Relaxed structures: Sr2Pd3AgBi4

One point defect at a time was put into Sr2Pd3AgBi4: Pd vacancy (5-fold site); Pd-on-Bi antisite (site 3 of 3); Ag interstitial. The perfect cell has 30 atoms. Its lattice was held, and the atoms relaxed.

A neutral Pd vacancy (5-fold site) in Sr2Pd3AgBi4 (P-4m2), 30-atom cell, relaxed in r2SCAN:
29
Lattice="4.8127 -4.8127 0 4.8127 9.6254 0 0 0 11.2975" pbc="T T T"
Pd 4.813 0 0.05
Ag 2.406 2.406 0.022
Bi 7.219 4.813 1.429
Bi 2.404 -0.012 1.526
Bi 7.222 0.012 1.526
Sr 4.786 -2.434 2.722
Sr 4.839 2.434 2.722
Sr 4.813 7.219 2.73
Pd 7.219 4.813 4.174
Pd 2.369 -0.043 4.256
Pd 2.444 4.856 4.256
Bi 4.813 0 5.667
Bi 2.406 2.406 5.651
Bi 7.242 2.446 5.705
Bi 4.845 4.847 5.71
Bi 9.593 4.778 5.71
Bi 7.196 7.18 5.705
Pd 4.81 -2.416 7.144
Pd 4.815 2.416 7.144
Sr 7.146 -0.086 8.635
Sr 2.479 0.086 8.635
Sr 7.219 4.813 8.616
Bi 4.813 7.219 9.277
Bi 4.737 -2.454 9.892
Bi 4.889 2.454 9.892
Ag 7.541 2.379 11.229
Pd 4.781 5.042 11.208
Ag 6.897 7.246 11.229
Pd 4.844 9.396 11.208

A neutral Pd vacancy (5-fold site) in Sr2Pd3AgBi4 (P-4m2), 30-atom cell, relaxed in PBEsol:
29
Lattice="4.7676 -4.7676 0 4.7676 9.5352 0 0 0 11.1965" pbc="T T T"
Ag 2.384 2.384 0.027
Pd 4.768 0 0.055
Bi 7.151 4.768 1.398
Bi 2.371 -0.023 1.495
Bi 2.396 4.79 1.495
Sr 4.744 -2.408 2.695
Sr 4.791 2.408 2.695
Sr 4.768 7.151 2.711
Pd 7.151 4.768 4.13
Pd 2.339 -0.049 4.202
Pd 2.428 4.817 4.202
Bi 4.768 0 5.615
Bi 2.384 2.384 5.603
Bi 7.182 2.418 5.681
Bi 9.507 4.73 5.681
Bi 4.796 4.806 5.681
Bi 7.12 7.117 5.681
Pd 4.769 -2.388 7.11
Pd 4.766 2.388 7.11
Sr 7.151 4.768 8.545
Sr 7.063 -0.103 8.575
Sr 2.472 0.103 8.575
Bi 4.768 7.151 9.095
Bi 4.67 -2.448 9.841
Bi 4.865 2.448 9.841
Ag 7.515 2.363 11.103
Pd 4.741 5.016 11.085
Ag 6.788 7.172 11.103
Pd 4.794 9.287 11.085

A neutral Pd-on-Bi antisite (site 3 of 3) in Sr2Pd3AgBi4 (P-4m2), 30-atom cell, relaxed in r2SCAN:
30
Lattice="4.8127 -4.8127 0 4.8127 9.6254 0 0 0 11.2975" pbc="T T T"
Pd 4.813 0 0.012
Bi 7.219 4.813 1.396
Bi 2.426 -0.003 1.518
Bi 7.199 0.003 1.518
Sr 4.812 -2.414 2.653
Sr 4.814 2.414 2.653
Sr 4.813 7.219 2.748
Pd 7.219 4.813 4.117
Pd 2.45 0.023 4.234
Pd 7.176 -0.023 4.234
Bi 4.806 -4.793 5.595
Bi 2.438 -2.419 5.631
Bi 7.187 2.419 5.631
Bi 4.819 4.793 5.595
Bi 2.406 2.406 5.739
Bi 4.813 0 5.774
Pd 4.813 7.219 6.939
Pd 4.794 -2.46 7.171
Pd 4.832 2.46 7.171
Sr 2.282 -0.061 8.659
Sr 7.219 4.813 8.698
Sr 2.531 4.874 8.659
Pd 4.813 7.219 9.529
Bi 4.72 -2.421 9.913
Bi 4.906 2.421 9.913
Ag 2.406 2.406 11.273
Ag 7.592 2.375 11.267
Pd 4.766 5.005 11.275
Ag 6.846 7.251 11.267
Pd 4.86 9.433 11.275

A neutral Pd-on-Bi antisite (site 3 of 3) in Sr2Pd3AgBi4 (P-4m2), 30-atom cell, relaxed in PBEsol:
30
Lattice="4.7676 -4.7676 0 4.7676 9.5352 0 0 0 11.1965" pbc="T T T"
Pd 4.768 0 0.02
Bi 7.151 4.768 1.364
Bi 2.396 -0.001 1.495
Bi 7.139 0.001 1.495
Sr 4.769 -2.383 2.631
Sr 4.766 2.383 2.631
Sr 4.768 7.151 2.714
Pd 7.151 4.768 4.056
Pd 2.433 0.03 4.185
Pd 7.102 -0.03 4.185
Bi 4.761 -4.747 5.535
Bi 4.774 4.747 5.535
Bi 2.415 -2.396 5.569
Bi 7.12 2.396 5.569
Bi 4.768 0 5.736
Bi 2.384 2.384 5.704
Pd 4.768 7.151 6.887
Pd 4.738 -2.445 7.131
Pd 4.798 2.445 7.131
Sr 2.245 -0.079 8.588
Sr 2.523 4.847 8.588
Sr 7.151 4.768 8.618
Pd 4.768 7.151 9.447
Bi 4.667 -2.411 9.85
Bi 4.868 2.411 9.85
Ag 2.384 2.384 11.172
Ag 7.511 2.351 11.166
Pd 4.725 4.974 11.161
Ag 6.792 7.184 11.166
Pd 4.81 9.329 11.161

A neutral Ag interstitial in Sr2Pd3AgBi4 (P-4m2), 30-atom cell, relaxed in r2SCAN:
31
Lattice="4.8127 -4.8127 0 4.8127 9.6254 0 0 0 11.2975" pbc="T T T"
Pd 4.804 -4.459 0.028
Ag 7.173 7.041 0.029
Bi 2.489 0.006 1.347
Bi 7.186 4.595 1.418
Bi 2.515 4.743 1.565
Sr 4.841 2.368 2.739
Sr 4.889 6.759 2.745
Sr 4.821 -1.873 2.798
Ag 0.023 0.044 2.849
Pd 2.469 0.132 4.139
Pd 7.193 4.825 4.184
Pd 7.225 0.11 4.273
Bi 2.408 -2.323 5.586
Bi 4.822 -4.733 5.728
Bi 4.793 0.135 5.701
Bi 2.406 2.497 5.658
Bi 7.236 2.487 5.726
Bi 4.84 4.87 5.711
Pd 4.786 -2.302 7.034
Pd 4.796 2.501 7.137
Pd 4.873 7.291 7.102
Sr 7.21 0.112 8.544
Sr 2.382 0.187 8.595
Sr 7.135 4.93 8.601
Bi 4.678 -2.186 9.708
Bi 4.728 2.588 9.846
Bi 4.814 7.512 9.792
Pd 5.062 0.164 11.219
Ag 7.213 2.18 11.19
Pd 4.782 5.106 11.213
Ag 2.194 2.445 11.262

A neutral Ag interstitial in Sr2Pd3AgBi4 (P-4m2), 30-atom cell, relaxed in PBEsol:
31
Lattice="4.7676 -4.7676 0 4.7676 9.5352 0 0 0 11.1965" pbc="T T T"
Pd 4.75 -4.389 0.031
Ag 7.102 6.947 0.041
Bi 2.471 -0.009 1.302
Bi 7.116 4.512 1.389
Bi 2.516 4.677 1.545
Sr 4.803 2.326 2.716
Sr 4.855 6.692 2.718
Sr 4.78 -1.857 2.766
Ag 0.021 0.041 2.819
Pd 2.456 0.129 4.075
Pd 7.117 4.774 4.131
Pd 7.161 0.116 4.224
Bi 2.386 -2.301 5.527
Bi 2.386 2.472 5.598
Bi 4.779 -4.691 5.671
Bi 4.751 0.136 5.652
Bi 7.17 2.468 5.686
Bi 4.794 4.826 5.669
Pd 4.744 -2.281 6.977
Pd 4.747 2.477 7.102
Pd 4.834 7.228 7.064
Sr 7.142 0.11 8.466
Sr 2.351 0.209 8.509
Sr 7.061 4.891 8.527
Bi 4.605 -2.14 9.624
Bi 4.773 7.481 9.73
Bi 4.672 2.576 9.792
Pd 5.023 0.163 11.132
Ag 7.15 2.131 11.078
Pd 4.751 5.077 11.112
Ag 2.144 2.418 11.157
